Relaxed structures: V7Pt

In V7Pt, every V atom was replaced by Cr, Nb or Ta. Each began in the structure of V7Pt, and the atoms and the lattice relaxed within its symmetry.

V7Pt (I4/mmm), relaxed in PBEsol (VASP):
{"group": "I4/mmm", "cell": {"a": 4.19, "c": 11.904}, "sites": [["Pt", "2b", 0, 0, 0.5], ["V", "2a", 0, 0, 0], ["V", "4e", 0, 0, 0.2462], ["V", "8g", 0, 0.5, 0.1293]]}

Cr7Pt (I4/mmm), spin-polarized, relaxed in PBEsol (VASP) (doubtful):
{"group": "I4/mmm", "cell": {"a": 4.019, "c": 11.761}, "sites": [["Cr", "2a", 0, 0, 0], ["Cr", "4e", 0, 0, 0.2512], ["Cr", "8g", 0, 0.5, 0.1354], ["Pt", "2b", 0, 0, 0.5]]}

Nb7Pt (I4/mmm), relaxed in PBEsol (VASP):
{"group": "I4/mmm", "cell": {"a": 4.581, "c": 13.024}, "sites": [["Nb", "2a", 0, 0, 0], ["Nb", "4e", 0, 0, 0.2467], ["Nb", "8g", 0, 0.5, 0.1257], ["Pt", "2b", 0, 0, 0.5]]}

Ta7Pt (I4/mmm), relaxed in PBEsol (VASP):
{"group": "I4/mmm", "cell": {"a": 4.59, "c": 13.06}, "sites": [["Pt", "2b", 0, 0, 0.5], ["Ta", "2a", 0, 0, 0], ["Ta", "4e", 0, 0, 0.2463], ["Ta", "8g", 0, 0.5, 0.1253]]}

Nb7Pt (I4/mmm), held on the lattice of V7Pt, relaxed in r2SCAN (VASP):
{"group": "I4/mmm", "cell": {"a": 4.224, "c": 11.988}, "sites": [["Nb", "2a", 0, 0, 0], ["Nb", "4e", 0, 0, 0.2497], ["Nb", "8g", 0, 0.5, 0.1269], ["Pt", "2b", 0, 0, 0.5]]}

Nb7Pt (I4/mmm), held on the lattice of V7Pt, relaxed in PBEsol (VASP):
{"group": "I4/mmm", "cell": {"a": 4.19, "c": 11.904}, "sites": [["Nb", "2a", 0, 0, 0], ["Nb", "4e", 0, 0, 0.2497], ["Nb", "8g", 0, 0.5, 0.127], ["Pt", "2b", 0, 0, 0.5]]}
